Computed properties of AlGa3Se4F4 (P3m1)

This crystal was derived from GaSF (P3m1) by replacing 25% of the Ga by Al in an ordered pattern, then replacing S by Se.

Method
Structure relaxed by rVV10 in our DFT code. Relaxed separately: the hybrid HSE06+D3(BJ) (our DFT code) and the machine-learned potential PET-MAD-S 1.6+D3(BJ).

Computing times, on virtual CPUs of a shared AMD EPYC server
Method | k-points | One run
rVV10 (our DFT code) | 5×4×4 | 66 s on 1 CPU
r2SCAN+D3(BJ) (our DFT code) | 5×4×4 | 29 s on 1 CPU
DD-RSH-CAM (VASP) | 3×2×2 | not given
HSE06+D3(BJ) (our DFT code) | 3×2×2 | 53 s on 1 CPU
PET-MAD-S 1.6+D3(BJ) | n/a | under 1 s on 1 CPU
One run is the wall time to compute the 12-atom cell from scratch, at fixed geometry with those k-points, plus any analysis of its bands, orbitals and charges, which differs between methods. One run of DD-RSH-CAM (VASP) leaves out the run for its permittivity. Semilocal runs correct the energies, forces and stresses of HSE06+D3(BJ) (our DFT code) for a coarse k-mesh, and a single run's time leaves them out.

HSE06+D3(BJ) (our DFT code): In tests on layered crystals, this functional made a layer's own lattice about 1% too small, and put the layers about 3% too close. The HSE06+D3(BJ) k-mesh is coarse, which can put its gap about 0.05 eV off. The geometry comes from the rVV10 functional, which tends to make lattice constants too large, by up to about 3%.

Properties
Property | rVV10 | HSE06+D3(BJ) | PET-MAD-S 1.6+D3(BJ)
Band gap (eV) | 2.27 | 3.84 | n/a
Formation energy (eV/atom) | −1.541 | −1.612 | −1.676
Volume per atom (Å³) | 21.93 | 21.05 | 21.31
Bulk modulus (GPa) | 33 | 34 | 32
Harmonic-mean electron mass (m_e) | 0.217 | 0.233 | n/a

In rVV10 the gap is direct; the valence edge is mainly Se p; the conduction edge is mainly Ga s and Se p.

Stability
At 0 K, rVV10 finds no imaginary vibration at the zone centre.

Structure
The crystal is trigonal (P3m1). Its primitive cell in extended XYZ format, in Å:
12
Lattice="0 0 -5.0873 -3.8643 -6.6932 0 -7.7286 0 0" pbc="T T T"
F 0 0 -1.756
F -7.729 -6.679 -1.807
F -9.649 -3.353 -1.807
F -5.808 -3.353 -1.807
Se -3.864 -4.494 -4.078
Se -7.729 -4.462 -4.027
Se -1.905 -1.1 -4.078
Se -5.824 -1.1 -4.078
Al 0 0 -0.082
Ga -7.729 -6.688 -0.002
Ga -9.656 -3.349 -0.002
Ga -5.801 -3.349 -0.002